Magnetic moments of Na2FeSnO4 (Pmn21)

The starting structure is that of Li2MgGeO4 (Pmn21), with Mg replaced by Fe, Ge replaced by Sn, and Li replaced by Na.

Method
VASP relaxed the atoms and the lattice in PBE+U, with PBE PAW potentials (O, Na_pv, Fe_pv, Sn_d), a 520 eV cutoff, Gaussian smearing of 0.05 eV, U = 5.3 eV on Fe d and 3×4×4 k-points along the computed cell's own vectors. r2SCAN was run once at that geometry, with no U, from the same starting spins. The spins are collinear and spin–orbit coupling is left out, so no moment has an orbital part. An atom's moment is the part within a sphere round it, so the atoms' moments needn't add up to the cell's. In a test, such moments on V to Ni lay typically 0.2 to 0.4 μB from measured ordered moments. In a test, a search of spin orders like the one below ended with antiparallel spins for three in four known antiferromagnets, and with parallel ones for seven in eight ferromagnets.

Computing times, on virtual CPUs of a shared server
Method | k-points | Work | Runs | Total CPU time
PBE+U (VASP) | 3×4×4 | 1 cell of 16 atoms, relaxed | 5 | 75 min
r2SCAN (VASP) | 3×4×4 | 1 cell of 16 atoms, fixed geometry | 1 | 35 min
A total includes any relaxation, mostly from another method's geometry, and further runs for band edges, spin states, other properties or references, whose cells and meshes can differ.

The PBE+U formation energy is against the pure elements, each relaxed by the same method but with no U on Fe. It includes the fitted corrections of Wang et al. (2021) that the Materials Project uses: −0.687 eV for each O and −2.256 eV for each Fe. In a test on known compounds, such values lay typically 0.05 eV per atom from measured enthalpies, and over 0.18 in one case of ten. It doesn't show whether the crystal is stable against other compounds.

Structure
The crystal is orthorhombic, Pmn21 (No. 31), with a = 6.899 Å, b = 6.360 Å, c = 5.648 Å. These and the sites are of the conventional cell, and the computed one has 16 atoms.

Element | Site | Position | Spin moment in PBE+U (μB) | Spin moment in r2SCAN (μB)
O | 2a | 0, 0.3590, 0.8635 | 0.02 | 0.06
O | 4b | 0.2594, 0.1984, 0.4145 | 0.03 | 0.07
O | 2a | 0, 0.6302, 0.3568 | 0.03 | 0.07
Na | 4b | 0.2520, 0.1605, 0.9978 | 0.00 | 0.00
Fe | 2a | 0, 0.3365, 0.5023 | 3.71 | 3.66
Sn | 2a | 0, 0.6444, 0.0053 | 0.01 | 0.00

Results
Net spin moment of the 16-atom cell: PBE+U gives 8.00 μB, r2SCAN gives 8.21 μB
Formation energy: PBE+U gives −1.832 eV/atom
Volume: PBE+U gives 15.49 Å³ per atom

In PBE+U the state given has parallel spins, and a gap at the computed k-points. Its spins started with sizes of 5 μB on Fe. The crystal was first relaxed from a start with parallel spins, and one other pattern of signs was then tried at that geometry. The first state is the one given. The other had antiparallel spins that cancel, and lay within 1 meV per atom of Fe of it, above or below. So small a difference leaves the true order open. The relaxation kept the symmetry of the atoms and their starting spins. Any distortions of under 0.02 Å were then averaged out.